Crystal record: InGaAs2O8 (Immm)

This crystal was built from AlAsO4 (Cmmm) by replacing Al by Ga, then replacing 50% of the Ga by In in an ordered pattern.

Method
Structure relaxed by HSE06 in our DFT code. Relaxed separately: r2SCAN (our DFT code) and the machine-learned potential MACE-MPA-0.

Computing times, on virtual CPUs of a shared AMD EPYC server
Method | k-points | One run
HSE06 (our DFT code) | 6×6×6 | 52 s on 4 CPUs
r2SCAN (our DFT code) | 6×6×6 | 50 s on 1 CPU
mBJ (VASP) | 6×6×6 | not given
TASK (VASP) | 6×6×6 | not given
HISS (our DFT code) | 3×3×3 | 42 s on 1 CPU
MACE-MPA-0 | n/a | under 1 s on 1 CPU
One run is the wall time to compute the 12-atom cell from scratch, at fixed geometry with those k-points, plus any analysis of its bands, orbitals and charges, which differs between methods. Semilocal runs correct the energies, forces and stresses of HISS (our DFT code) for a coarse k-mesh, and a single run's time leaves them out.

Properties
Property | HSE06 | r2SCAN | MACE-MPA-0
Band gap (eV) | 2.42 | 1.07 | n/a
Formation energy (eV/atom) | −1.375 | −1.507 | −1.493
Volume per atom (Å³) | 10.25 | 10.30 | 10.85
Bulk modulus (GPa) | n/a | n/a | 170
Harmonic-mean electron mass (m_e) | n/a | 0.221 | n/a

In HSE06 the gap is direct in this ordered cell. The hybrid HISS in our DFT code disagrees on the band gap, giving 3.84 eV. Local-orbital LDA in the program CP2K disagrees on the band gap, giving 0.10 eV.

Stability
At 0 K, HSE06 finds it unstable, with imaginary vibration at the zone centre (down to 47i cm⁻¹), though PBEsol in our DFT code finds no imaginary vibration at the zone centre. Its HSE06 energy of mixing from GaAsO4 and InAsO4 in the Cmmm structure is +22 meV/atom.

Structure
{"space_group": "Immm (No. 71)", "abc_angstrom": [5.872, 6.231, 6.727], "angles": [90, 90, 90], "sites": [["O", "8n", 0.2652, 0.214, 0], ["O", "4j", 0, 0.5, 0.177], ["O", "4i", 0, 0, 0.3235], ["In", "2a", 0, 0, 0], ["Ga", "2b", 0.5, 0, 0], ["As", "4f", 0.2462, 0, 0.5]]}